Relaxed structures: MnFeC2O6

In MnFeC2O6, one C atom in 8 was replaced by B or Ga. All runs used one cell of 40 atoms, in which the atoms and the lattice relaxed.

MnFeC2O6 (R-3), spin-polarized, not the ground state, relaxed in PBEsol (Quantum ESPRESSO):
{"group": "R-3", "cell": {"a": 4.713, "c": 15.19}, "sites": [["C", "6c", 0, 0, 0.2522], ["Fe", "3a", 0, 0, 0], ["Mn", "3b", 0, 0, 0.5], ["O", "18f", 0.0054, 0.7284, 0.7481]]}

B substituting for C in MnFeC2O6 (R-3), 1 in 8, spin-polarized, not the ground state, relaxed in PBEsol (Quantum ESPRESSO):
{"group": "R3", "cell": {"a": 9.421, "c": 15.179}, "sites": [["B", "3a", 0, 0, 0.2539], ["C", "3a", 0, 0, 0.7459], ["C", "9b", 0.0008, 0.5016, 0.7476], ["C", "9b", 0.1648, 0.8306, 0.5859], ["Fe", "3a", 0, 0, 0.9999], ["Fe", "9b", 0.0049, 0.4991, 0.9975], ["Mn", "3a", 0, 0, 0.4999], ["Mn", "9b", 0.1661, 0.3384, 0.8357], ["O", "9b", 0.0015, 0.6398, 0.2527], ["O", "9b", 0.0085, 0.1506, 0.2528], ["O", "9b", 0.0293, 0.8356, 0.0799], ["O", "9b", 0.0309, 0.1985, 0.5853], ["O", "9b", 0.0319, 0.3353, 0.0812], ["O", "9b", 0.1408, 0.1337, 0.7466], ["O", "9b", 0.1611, 0.6934, 0.0829], ["O", "9b", 0.1725, 0.4731, 0.5853]]}

Ga substituting for C in MnFeC2O6 (R-3), 1 in 8, spin-polarized, not the ground state, relaxed in PBEsol (Quantum ESPRESSO):
{"group": "R3", "cell": {"a": 9.562, "c": 15.136}, "sites": [["C", "3a", 0, 0, 0.7473], ["C", "9b", 0.1568, 0.8227, 0.5857], ["C", "9b", 0.1666, 0.3337, 0.0798], ["Fe", "3a", 0, 0, 0.0013], ["Fe", "9b", 0.1644, 0.3426, 0.331], ["Ga", "3a", 0, 0, 0.2705], ["Mn", "3a", 0, 0, 0.5004], ["Mn", "9b", 0.0035, 0.4956, 0.5011], ["O", "9b", 0.0021, 0.6462, 0.2513], ["O", "9b", 0.0104, 0.1876, 0.2518], ["O", "9b", 0.0322, 0.8342, 0.0802], ["O", "9b", 0.0324, 0.3352, 0.0819], ["O", "9b", 0.0421, 0.1985, 0.5861], ["O", "9b", 0.1385, 0.1318, 0.7478], ["O", "9b", 0.1656, 0.6962, 0.078], ["O", "9b", 0.1808, 0.471, 0.5857]]}
